Crystal record: TiW2MoSe4Te3S (Pm)

This crystal was derived from W3MoSe4Te4 (Pm; itself made from WSe2 by substitution) by replacing 25% of the Te by S in an ordered pattern, then replacing 33.3% of the W by Ti in an ordered pattern.

How was it computed?
Structure relaxed by PBE+D3(BJ) in the program VASP. Also run on that structure: SCAN (VASP).

Computing times, on virtual CPUs of a shared server
Method | k-points | One run
PBE+D3(BJ) (VASP) | 6×10×3 | 2.6 min on 6 CPUs
SCAN (VASP) | 6×10×3 | 6.9 min on 4 CPUs
HSEsol (VASP) | 3×5×2 | 9.6 min on 12 CPUs
One run is the wall time to compute the 12-atom cell from scratch, at fixed geometry with those k-points, plus any analysis of its bands, orbitals and charges, which differs between methods.

The density of states is a broadened average over interpolated bands, and can be 20% or more from the value at the Fermi level itself. The formation energy's elemental references include the S8 molecule.

Where are the atoms?
Monoclinic, Pm (No. 6), with a = 5.861 Å, b = 3.325 Å, c = 13.173 Å, β = 90.1°
Se 1a (0.308, 0, 0.8748), 1a (0.690, 0, 0.3851), 1b (0.816, 1/2, 0.6280), 1a (0.685, 0, 0.1329)
Mo 1b (0.854, 1/2, 0.2574)
S 1b (0.187, 1/2, 0.3679)
Te 1a (0.313, 0, 0.5953), 1b (0.187, 1/2, 0.1129), 1b (0.810, 1/2, 0.8900)
Ti 1b (0.159, 1/2, 0.7506)
W 1a (0.357, 0, 0.2588), 1a (0.633, 0, 0.7464)

What does the calculation predict?
Method | Formation energy (eV/atom) | Volume per atom (Å³) | Density of states within 0.4 eV of E_F (states/eV per atom)
PBE+D3(BJ) | −0.530 | 21.40 | 0.33
SCAN | n/a | n/a | 0.28

It has no band gap in PBE+D3(BJ), and the states at the Fermi level are mainly Ti d and W d.